Relaxed structures: K2NaRhH6

One point defect at a time was put into K2NaRhH6: H vacancy; K vacancy; K interstitial. The perfect cell has 30 atoms. Its lattice was held, and the atoms relaxed.

A neutral H vacancy in K2NaRhH6 (P-3m1), 30-atom cell, spin-polarized, relaxed in r2SCAN:
29
Lattice="5.8239 0 5.6259 -2.912 5.0437 5.6259 -2.912 -5.0437 5.6259" pbc="T T T"
Rh -0.006 0.017 2.817
H -1.187 -0.677 3.778
H 1.186 -0.658 3.776
H -0.018 1.388 3.776
Na -0.002 0.014 5.626
Na 5.798 0.018 5.636
H -1.738 -4.338 7.483
K -2.907 -1.682 7.54
H -0.018 -1.37 7.471
H -1.189 0.689 7.473
H 1.178 0.67 7.476
H 4.628 0.69 7.484
H -2.906 3.695 7.482
K 2.913 -1.703 7.572
K 0.015 3.374 7.585
Rh -0.013 -0.005 8.434
K 0.005 -3.361 9.314
K 2.881 1.632 9.309
K -2.883 1.727 9.307
H 2.973 -3.696 9.418
H -1.207 -0.681 9.391
H 1.166 -0.701 9.396
H -0.005 1.362 9.397
H 1.776 4.319 9.423
Na -0.017 -0.007 11.248
H 0.016 -1.386 13.095
H -1.19 0.685 13.123
H 1.206 0.674 13.089
Rh -0.002 0 14.042

A neutral H vacancy in K2NaRhH6 (P-3m1), 30-atom cell, spin-polarized, relaxed in PBEsol:
29
Lattice="5.7862 0 5.6427 -2.8931 5.011 5.6427 -2.8931 -5.011 5.6427" pbc="T T T"
Rh -0.004 0.016 2.825
H -1.188 -0.678 3.777
H 1.187 -0.662 3.778
H -0.016 1.387 3.781
Na -0.005 0.007 5.643
H -1.713 -4.305 7.518
H -0.015 -1.376 7.505
H -1.191 0.684 7.505
H 1.179 0.669 7.505
H 4.592 0.693 7.515
H -2.886 3.661 7.513
K -2.891 -1.671 7.59
K 2.898 -1.686 7.609
K 0.01 3.347 7.615
Rh -0.011 -0.007 8.459
K 0.002 -3.34 9.335
K 2.863 1.627 9.32
K -2.866 1.714 9.319
H 2.952 -3.661 9.433
H -1.204 -0.684 9.411
H 1.171 -0.701 9.412
H -0.004 1.364 9.412
H 1.753 4.289 9.438
Na 2.877 -4.991 11.295
Na -0.01 -0.006 11.277
H 0.005 -1.383 13.138
H 1.199 0.682 13.133
H -1.186 0.683 13.182
Rh -0.004 0.002 14.082

A neutral K vacancy in K2NaRhH6 (P-3m1), 30-atom cell, spin-polarized, relaxed in r2SCAN:
{"group": "R3", "cell": {"a": 10.087, "c": 16.878}, "sites": [["H", "9b", 0.0064, 0.7822, 0.4457], ["H", "9b", 0.0118, 0.5256, 0.5659], ["H", "9b", 0.0215, 0.5521, 0.8883], ["H", "9b", 0.0311, 0.8291, 0.7772], ["H", "9b", 0.1323, 0.7839, 0.5495], ["H", "9b", 0.1415, 0.6682, 0.7689], ["K", "3a", 0, 0, 0.2199], ["K", "3a", 0, 0, 0.8913], ["K", "9b", 0.0263, 0.3563, 0.1208], ["Na", "9b", 0.0088, 0.7004, 0.6642], ["Rh", "9b", 0.0261, 0.69, 0.8323]]}

A neutral K vacancy in K2NaRhH6 (P-3m1), 30-atom cell, spin-polarized, relaxed in PBEsol:
{"group": "R3", "cell": {"a": 10.022, "c": 16.928}, "sites": [["H", "9b", 0.0016, 0.8085, 0.7686], ["H", "9b", 0.0059, 0.7838, 0.1145], ["H", "9b", 0.014, 0.5255, 0.2321], ["H", "9b", 0.0226, 0.5524, 0.5547], ["H", "9b", 0.0316, 0.8304, 0.4435], ["H", "9b", 0.133, 0.7834, 0.2157], ["K", "3a", 0, 0, 0.556], ["K", "3a", 0, 0, 0.8844], ["K", "9b", 0.0259, 0.3565, 0.789], ["Na", "9b", 0.0086, 0.6993, 0.3308], ["Rh", "9b", 0.0273, 0.6908, 0.4987]]}

A neutral K interstitial in K2NaRhH6 (P-3m1), 30-atom cell, relaxed in r2SCAN:
{"group": "R3", "cell": {"a": 10.087, "c": 16.878}, "sites": [["H", "9b", 0.0018, 0.5322, 0.2223], ["H", "9b", 0.0079, 0.8139, 0.4401], ["H", "9b", 0.0109, 0.7972, 0.0992], ["H", "9b", 0.1355, 0.79, 0.8864], ["H", "9b", 0.1381, 0.6715, 0.4418], ["H", "9b", 0.1411, 0.807, 0.2201], ["K", "3a", 0, 0, 0.1693], ["K", "3a", 0, 0, 0.3452], ["K", "3a", 0, 0, 0.564], ["K", "3a", 0, 0, 0.8855], ["K", "9b", 0.0022, 0.3253, 0.7827], ["Na", "9b", 0.0076, 0.6586, 0.3291], ["Rh", "9b", 0.0065, 0.6677, 0.1628]]}

A neutral K interstitial in K2NaRhH6 (P-3m1), 30-atom cell, relaxed in PBEsol:
{"group": "R3", "cell": {"a": 10.022, "c": 16.928}, "sites": [["H", "9b", 0.0016, 0.5309, 0.8882], ["H", "9b", 0.0083, 0.8152, 0.1073], ["H", "9b", 0.0113, 0.7979, 0.7662], ["H", "9b", 0.1361, 0.7907, 0.5526], ["H", "9b", 0.1394, 0.6714, 0.109], ["H", "9b", 0.1418, 0.8076, 0.8861], ["K", "3a", 0, 0, 0.0133], ["K", "3a", 0, 0, 0.2296], ["K", "3a", 0, 0, 0.5519], ["K", "3a", 0, 0, 0.8365], ["K", "9b", 0.0021, 0.3254, 0.4498], ["Na", "9b", 0.008, 0.6576, 0.9956], ["Rh", "9b", 0.0064, 0.6674, 0.8294]]}
